Relaxed structures: NaAgHgO2

Hydrostatic pressure was applied to NaAgHgO2. The atoms and the lattice relaxed at each pressure.

NaAgHgO2 (I4mm), at 2.5 GPa, relaxed in PBEsol (VASP) (doubtful):
{"group": "I4mm", "cell": {"a": 3.326, "c": 13.323}, "sites": [["Ag", "2a", 0, 0, 0.3314], ["Hg", "2a", 0, 0, 0.9994], ["Na", "2a", 0, 0, 0.6741], ["O", "2a", 0, 0, 0.1493], ["O", "2a", 0, 0, 0.8458]]}

NaAgHgO2 (I4mm), at 5 GPa, relaxed in PBEsol (VASP) (doubtful):
{"group": "I4mm", "cell": {"a": 3.29, "c": 13.214}, "sites": [["Ag", "2a", 0, 0, 0.3314], ["Hg", "2a", 0, 0, 0.9996], ["Na", "2a", 0, 0, 0.6736], ["O", "2a", 0, 0, 0.1505], ["O", "2a", 0, 0, 0.8448]]}

NaAgHgO2 (I4mm), at 7.5 GPa, relaxed in PBEsol (VASP) (doubtful):
{"group": "I4mm", "cell": {"a": 3.26, "c": 13.115}, "sites": [["Ag", "2a", 0, 0, 0.3316], ["Hg", "2a", 0, 0, 0.9998], ["Na", "2a", 0, 0, 0.673], ["O", "2a", 0, 0, 0.1516], ["O", "2a", 0, 0, 0.844]]}
